Computed properties of SrHg2O3 (Immm)

This crystal was built from SrZn2O3 (Immm) by replacing Zn by Hg.

Structure relaxed by r2SCAN in the program VASP. Also run on that structure: the hybrid HSE06 (VASP). Relaxed separately: the machine-learned potential MACE-MPA-0.

Computing times, on virtual CPUs of a shared AMD EPYC server
Method | k-points | One run
r2SCAN (VASP) | 11×11×11 | not given
r2SCAN (GPAW) | 11×11×11 | 33 min on 8 CPUs
r2SCAN+D4 (VASP) | 11×11×11 | not given
HSE06 (VASP) | 10×10×10 | not given
HSE03 (VASP) | 6×6×6 | not given
MACE-MPA-0 | n/a | under 1 s on 1 CPU
One run is the wall time to compute the 6-atom cell from scratch, at fixed geometry with those k-points, plus any analysis of its bands, orbitals and charges, which differs between methods. HSE06 (VASP) takes its exact exchange from every second k-point along each axis.

A machine-learned potential finds that this structure, once disturbed, distorts and gains at least 140 meV per atom. HSE06 tends to make a metal's bands too wide and its moments too large, so a GGA is often nearer to measurement. The density of states is a broadened average over interpolated bands, and can be 20% or more from the value at the Fermi level itself.

The crystal is orthorhombic (Immm). Its primitive cell in POSCAR format:
SrHg2O3
1.0
-3.4211 0 0
0 4.6356 0
1.7106 -2.3178 -6.0062
O Hg Sr
3 2 1
Direct
0.5 0.5 0
0.331 0.831 0.6619
0.669 0.169 0.3381
0.6848 0.6848 0.3696
0.3152 0.3152 0.6304
0 0 0

At 0 K, MACE-MPA-0 finds it unstable, with imaginary vibration at the zone centre (down to 128i cm⁻¹).

Property | r2SCAN | HSE06 | MACE-MPA-0
Formation energy (eV/atom) | −1.138 | n/a | −1.120
Volume per atom (Å³) | 15.88 | n/a | 16.45
Bulk modulus (GPa) | n/a | n/a | 86
Density of states at E_F (states/eV per atom) | 0.20 | 0.11 | n/a

It has no band gap in r2SCAN, and the states at the Fermi level are mainly O p and Hg d. It has none in HSE06 either.